Tetragonal InFePI from first principles

InFePI was derived from InGaPI (P4mm; itself made from InTe by substitution) by replacing Ga by Fe.

Structure relaxed by rev-vdW-DF2 in the program VASP. Also run on that structure: SCAN (VASP).

Computing times, on virtual CPUs of a shared server
Method | k-points | One run
rev-vdW-DF2 (VASP) | 10×10×5 | 4.1 min on 2 CPUs
SCAN (VASP) | 10×10×5 | 11 min on 2 CPUs
One run is the wall time to compute the 4-atom cell from scratch, at fixed geometry with those k-points, plus any analysis of its bands, orbitals and charges, which differs between methods.

The cell's proportions changed by 51% as it relaxed. A machine-learned potential finds that this structure, once disturbed, distorts and gains at least 368 meV per atom. The density of states is a broadened average over interpolated bands, and can be 20% or more from the value at the Fermi level itself. The formation energy's elemental references include the I2 molecule and orthorhombic P. The Fermi velocity is from interpolated bands, which at times puts it 10 to 20% too low. Bulk InFePI was computed with parallel spins. At its relaxed geometry under rev-vdW-DF2, one antiparallel start ends within 15 meV per magnetic atom, so the true order is left open.

Property | rev-vdW-DF2 | SCAN
Formation energy (eV/atom) | 0.123 | n/a
Spin moment per atom (μB) | 0.37 | 0.57
Volume per atom (Å³) | 24.88 | n/a
Density of states at E_F (states/eV per atom) | 0.84 | 0.63
Mean Fermi velocity (10⁵ m/s) | 3.5 | 4.3

It has no band gap in rev-vdW-DF2, and the states at the Fermi level are mainly Fe d. Local-orbital LDA in the program CP2K has no result, as it didn't converge within the allowed steps.

In rev-vdW-DF2 it is unstable against its elements.

data_InFePI
_symmetry_space_group_name_H-M 'P4mm'
_symmetry_Int_Tables_number 99
_cell_length_a 3.087
_cell_length_b 3.087
_cell_length_c 10.44
_cell_angle_alpha 90
_cell_angle_beta 90
_cell_angle_gamma 90
loop_
_atom_site_label
_atom_site_fract_x
_atom_site_fract_y
_atom_site_fract_z
P1 0.5 0.5 0.1172
Fe1 0 0 0.1731
In1 0 0 0.428
I1 0.5 0.5 0.7817